Relaxed structures: InGa3Te3S

Hydrostatic pressure was applied to InGa3Te3S. The atoms and the lattice relaxed at each pressure.

InGa3Te3S (P3m1), relaxed in rVV10 (our DFT code):
{"group": "P3m1", "cell": {"a": 4.117, "c": 16.709}, "sites": [["Ga", "1a", 0, 0, 0.6705], ["Ga", "1a", 0, 0, 0.8186], ["Ga", "1c", "2/3", "1/3", 0.1787], ["In", "1c", "2/3", "1/3", 0.3383], ["S", "1a", 0, 0, 0.4031], ["Te", "1a", 0, 0, 0.1007], ["Te", "1c", "2/3", "1/3", 0.5932], ["Te", "1c", "2/3", "1/3", 0.8968]]}

InGa3Te3S (P3m1), at 0.5 GPa, relaxed in r2SCAN+D3(BJ) (our DFT code):
{"group": "P3m1", "cell": {"a": 4.013, "c": 16.583}, "sites": [["Ga", "1a", 0, 0, 0.6718], ["Ga", "1a", 0, 0, 0.8175], ["Ga", "1c", "2/3", "1/3", 0.1796], ["In", "1c", "2/3", "1/3", 0.3369], ["S", "1a", 0, 0, 0.4018], ["Te", "1a", 0, 0, 0.1026], ["Te", "1c", "2/3", "1/3", 0.5953], ["Te", "1c", "2/3", "1/3", 0.8947]]}

InGa3Te3S (P3m1), at 0.5 GPa, relaxed in rVV10 (our DFT code):
{"group": "P3m1", "cell": {"a": 4.099, "c": 16.555}, "sites": [["Ga", "1a", 0, 0, 0.6701], ["Ga", "1a", 0, 0, 0.819], ["Ga", "1c", "2/3", "1/3", 0.1782], ["In", "1c", "2/3", "1/3", 0.3388], ["S", "1a", 0, 0, 0.4045], ["Te", "1a", 0, 0, 0.0994], ["Te", "1c", "2/3", "1/3", 0.5919], ["Te", "1c", "2/3", "1/3", 0.8981]]}

InGa3Te3S (P3m1), at 0.5 GPa, relaxed in HSE06+D3 (VASP):
{"group": "P3m1", "cell": {"a": 4.015, "c": 16.724}, "sites": [["Ga", "1a", 0, 0, 0.672], ["Ga", "1a", 0, 0, 0.8177], ["Ga", "1c", "2/3", "1/3", 0.1799], ["In", "1c", "2/3", "1/3", 0.3365], ["S", "1a", 0, 0, 0.4001], ["Te", "1a", 0, 0, 0.1034], ["Te", "1c", "2/3", "1/3", 0.5961], ["Te", "1c", "2/3", "1/3", 0.8943]]}

InGa3Te3S (P3m1), at 1 GPa, relaxed in r2SCAN+D3(BJ) (our DFT code):
{"group": "P3m1", "cell": {"a": 3.999, "c": 16.428}, "sites": [["Ga", "1a", 0, 0, 0.6713], ["Ga", "1a", 0, 0, 0.818], ["Ga", "1c", "2/3", "1/3", 0.179], ["In", "1c", "2/3", "1/3", 0.3373], ["S", "1a", 0, 0, 0.4031], ["Te", "1a", 0, 0, 0.1012], ["Te", "1c", "2/3", "1/3", 0.594], ["Te", "1c", "2/3", "1/3", 0.8961]]}

InGa3Te3S (P3m1), at 1 GPa, relaxed in rVV10 (our DFT code):
{"group": "P3m1", "cell": {"a": 4.083, "c": 16.432}, "sites": [["Ga", "1a", 0, 0, 0.6697], ["Ga", "1a", 0, 0, 0.8193], ["Ga", "1c", "2/3", "1/3", 0.1778], ["In", "1c", "2/3", "1/3", 0.3391], ["S", "1a", 0, 0, 0.4057], ["Te", "1a", 0, 0, 0.0983], ["Te", "1c", "2/3", "1/3", 0.5909], ["Te", "1c", "2/3", "1/3", 0.8992]]}

InGa3Te3S (P3m1), at 1 GPa, relaxed in HSE06+D3 (VASP):
{"group": "P3m1", "cell": {"a": 4.001, "c": 16.518}, "sites": [["Ga", "1a", 0, 0, 0.6714], ["Ga", "1a", 0, 0, 0.8185], ["Ga", "1c", "2/3", "1/3", 0.179], ["In", "1c", "2/3", "1/3", 0.3372], ["S", "1a", 0, 0, 0.4018], ["Te", "1a", 0, 0, 0.1015], ["Te", "1c", "2/3", "1/3", 0.5944], ["Te", "1c", "2/3", "1/3", 0.8962]]}

InGa3Te3S (P3m1), at 1.5 GPa, relaxed in r2SCAN+D3(BJ) (our DFT code):
{"group": "P3m1", "cell": {"a": 3.986, "c": 16.301}, "sites": [["Ga", "1a", 0, 0, 0.6709], ["Ga", "1a", 0, 0, 0.8184], ["Ga", "1c", "2/3", "1/3", 0.1786], ["In", "1c", "2/3", "1/3", 0.3377], ["S", "1a", 0, 0, 0.4042], ["Te", "1a", 0, 0, 0.1], ["Te", "1c", "2/3", "1/3", 0.5929], ["Te", "1c", "2/3", "1/3", 0.8972]]}

InGa3Te3S (P3m1), at 1.5 GPa, relaxed in rVV10 (our DFT code):
{"group": "P3m1", "cell": {"a": 4.067, "c": 16.328}, "sites": [["Ga", "1a", 0, 0, 0.6695], ["Ga", "1a", 0, 0, 0.8196], ["Ga", "1c", "2/3", "1/3", 0.1775], ["In", "1c", "2/3", "1/3", 0.3393], ["S", "1a", 0, 0, 0.4066], ["Te", "1a", 0, 0, 0.0974], ["Te", "1c", "2/3", "1/3", 0.59], ["Te", "1c", "2/3", "1/3", 0.9001]]}

InGa3Te3S (P3m1), at 1.5 GPa, relaxed in HSE06+D3 (VASP):
{"group": "P3m1", "cell": {"a": 3.989, "c": 16.372}, "sites": [["Ga", "1a", 0, 0, 0.6709], ["Ga", "1a", 0, 0, 0.819], ["Ga", "1c", "2/3", "1/3", 0.1785], ["In", "1c", "2/3", "1/3", 0.3377], ["S", "1a", 0, 0, 0.4031], ["Te", "1a", 0, 0, 0.1002], ["Te", "1c", "2/3", "1/3", 0.5932], ["Te", "1c", "2/3", "1/3", 0.8975]]}

InGa3Te3S (P3m1), at 2 GPa, relaxed in r2SCAN+D3(BJ) (our DFT code):
{"group": "P3m1", "cell": {"a": 3.974, "c": 16.195}, "sites": [["Ga", "1a", 0, 0, 0.6706], ["Ga", "1a", 0, 0, 0.8187], ["Ga", "1c", "2/3", "1/3", 0.1782], ["In", "1c", "2/3", "1/3", 0.338], ["S", "1a", 0, 0, 0.4052], ["Te", "1a", 0, 0, 0.099], ["Te", "1c", "2/3", "1/3", 0.5921], ["Te", "1c", "2/3", "1/3", 0.8981]]}

InGa3Te3S (P3m1), at 2 GPa, relaxed in rVV10 (our DFT code):
{"group": "P3m1", "cell": {"a": 4.051, "c": 16.238}, "sites": [["Ga", "1a", 0, 0, 0.6692], ["Ga", "1a", 0, 0, 0.8198], ["Ga", "1c", "2/3", "1/3", 0.1773], ["In", "1c", "2/3", "1/3", 0.3395], ["S", "1a", 0, 0, 0.4075], ["Te", "1a", 0, 0, 0.0966], ["Te", "1c", "2/3", "1/3", 0.5893], ["Te", "1c", "2/3", "1/3", 0.9008]]}

InGa3Te3S (P3m1), at 2 GPa, relaxed in HSE06+D3 (VASP):
{"group": "P3m1", "cell": {"a": 3.976, "c": 16.23}, "sites": [["Ga", "1a", 0, 0, 0.6703], ["Ga", "1a", 0, 0, 0.8194], ["Ga", "1c", "2/3", "1/3", 0.1781], ["In", "1c", "2/3", "1/3", 0.3383], ["S", "1a", 0, 0, 0.4045], ["Te", "1a", 0, 0, 0.099], ["Te", "1c", "2/3", "1/3", 0.5919], ["Te", "1c", "2/3", "1/3", 0.8986]]}
